Relaxed structures: Ga2O3

Biaxial strain was applied to Ga2O3 in the (001) plane. Positive strain is tensile. The atoms and the rest of the lattice relaxed, so that the only stress is the imposed one.

Ga2O3 (C2/m), +1.5% biaxial strain in the (001) plane, relaxed in PBEsol (Quantum ESPRESSO):
{"group": "C2/m", "cell": {"a": 12.457, "b": 3.096, "c": 5.765, "beta": 103.92}, "sites": [["Ga", "4i", 0.0876, 0, 0.7913], ["Ga", "4i", 0.1589, 0.5, 0.3133], ["O", "4i", 0.0029, 0.5, 0.7418], ["O", "4i", 0.1624, 0, 0.1085], ["O", "4i", 0.1741, 0, 0.5647]]}

Ga2O3 (C2/m), +3% biaxial strain in the (001) plane, relaxed in PBEsol (Quantum ESPRESSO):
{"group": "C2/m", "cell": {"a": 12.641, "b": 3.141, "c": 5.726, "beta": 104.26}, "sites": [["Ga", "4i", 0.0855, 0, 0.7878], ["Ga", "4i", 0.1585, 0.5, 0.3129], ["O", "4i", 0.0027, 0.5, 0.7401], ["O", "4i", 0.1593, 0, 0.1084], ["O", "4i", 0.1749, 0, 0.567]]}

Ga2O3 (C2/m), +4.5% biaxial strain in the (001) plane, relaxed in PBEsol (Quantum ESPRESSO):
{"group": "P-1", "cell": {"a": 3.187, "b": 5.694, "c": 6.608, "alpha": 104.21, "beta": 103.95, "gamma": 90.01}, "sites": [["Ga", "2i", 0.0839, 0.7853, 0.1678], ["Ga", "2i", 0.3421, 0.6869, 0.6844], ["O", "2i", 0.1566, 0.1094, 0.3131], ["O", "2i", 0.1755, 0.5696, 0.3511], ["O", "2i", 0.4972, 0.2608, 0.9944]]}

Ga2O3 (C2/m), +4.5% biaxial strain in the (001) plane, other dimensions held, relaxed in PBEsol (Quantum ESPRESSO):
{"group": "C2/m", "cell": {"a": 12.825, "b": 3.187, "c": 5.827, "beta": 104.28}, "sites": [["Ga", "4i", 0.0857, 0, 0.7896], ["Ga", "4i", 0.1571, 0.5, 0.3147], ["O", "4i", 0.0044, 0.5, 0.7395], ["O", "4i", 0.155, 0, 0.1111], ["O", "4i", 0.1756, 0, 0.5701]]}
